Relaxed structures: NaPN2

In NaPN2, a fraction x of the P atoms was replaced by Sb. Every composition used one cell of 8 atoms with 2 of these sites, and the atoms and the lattice relaxed.

Na2SbPN4 (I-4), relaxed in LDA (GPAW):
{"group": "I-4", "cell": {"a": 5.208, "c": 7.399}, "sites": [["N", "8g", 0.1607, 0.7196, 0.1357], ["Na", "2b", 0, 0, 0.5], ["Na", "2d", 0, 0.5, 0.75], ["P", "2c", 0, 0.5, 0.25], ["Sb", "2a", 0, 0, 0]]}

NaSbN2 (I-42d), relaxed in LDA (GPAW):
{"group": "I-42d", "cell": {"a": 5.467, "c": 7.891}, "sites": [["N", "8d", 0.1856, 0.75, 0.125], ["Na", "4b", 0, 0, 0.5], ["Sb", "4a", 0, 0, 0]]}
